Crystal record: Li3H3P2 (Pm)

Li3H3P2 was modelled from Li3H3N2 (Pm) by replacing N by P.

How was it computed?
The geometry is from r2SCAN (our DFT code, 500 eV cutoff) under symmetry constraints. Single-point runs followed with the hybrid HSE06 (VASP). Values from PBEsol (our DFT code) follow a separate relaxation.

Computing times, on virtual CPUs of a shared AMD EPYC server
Method | k-points | One run
r2SCAN (our DFT code) | 6×7×4 | 24 s on 1 CPU
PBEsol (our DFT code) | 6×7×4 | 18 s on 1 CPU
r2SCAN+D4 (our DFT code) | 6×7×4 | 55 s on 1 CPU
HSE06 (VASP) | 3×4×3 | not given
DD-r2SCANH (our DFT code) | 3×4×3 | 37 s on 1 CPU
RPA@r2SCAN (VASP) | n/a | not given
One run is the wall time to compute the 8-atom cell from scratch, at fixed geometry with those k-points, plus any analysis of its bands, orbitals and charges, which differs between methods. One run of DD-r2SCANH (our DFT code) leaves out the run for its permittivity. The RPA's time for a cell covers about twenty starts of its program, on the primitive cell and several k-meshes, which count as one run.

An atom moved by 1.0 Å as the cell relaxed, so its bonds may not be those that it was built with. A machine-learned potential finds that this structure, once disturbed, distorts and gains at least 9 meV per atom. The formation energy's elemental references include orthorhombic P.

Where are the atoms?
The crystal is monoclinic, Pm (No. 6), with a = 4.637 Å, b = 4.325 Å, c = 5.800 Å, β = 90.7°. Its sites are H 1b (0.981, 1/2, 0.477), 2c (0.461, 0.239, 0.596); Li 1a (0.998, 0, 0.002), 1a (0.965, 0, 0.476), 1b (0.481, 1/2, 0.125); P 1a (0.499, 0, 0.763), 1b (0.982, 1/2, 0.231).

What is known of its stability?
At 0 K, r2SCAN finds it unstable, with imaginary vibration at the zone centre (down to 203i cm⁻¹). r2SCAN+D4 in our DFT code relaxes the crystal into a higher symmetry, or very nearly so. The RPA's numerical error is about 5 meV per atom in a crystal with a clear gap and 15 in one without, or at times three times that, so it doesn't resolve smaller differences. In RPA@r2SCAN (VASP), at the r2SCAN geometry, this crystal's formation energy from the elements is −0.384 eV/atom.

What does the calculation predict?
Property | r2SCAN | HSE06 | PBEsol
Band gap (eV) | 2.22 | 2.72 | 1.64
Formation energy (eV/atom) | −0.397 | n/a | −0.339
Volume per atom (Å³) | 14.54 | n/a | 13.89
Harmonic-mean hole mass (m_e) | 0.69 | n/a | 0.60
Mean electronic permittivity | 4.12 | n/a | 4.83
Highest TO phonon at Γ (cm⁻¹) | 2346 | n/a | 2230

In r2SCAN the gap is direct; the valence edge is mainly P p; the conduction edge is mainly Li p and P p. The hybrid DD-r2SCANH in our DFT code disagrees on the band gap, giving 3.51 eV. The cohesive energies that follow leave out zero-point motion and spin-orbit coupling. Auxiliary-field quantum Monte Carlo (AFQMC, in our DFT code with VASP) gives a cohesive energy of 2.78 ± 0.05 eV/atom at the r2SCAN geometry, while PBEsol gives 2.81, r2SCAN gives 2.72, Hartree-Fock gives 1.78 and the RPA on Hartree-Fock's orbitals gives 2.51.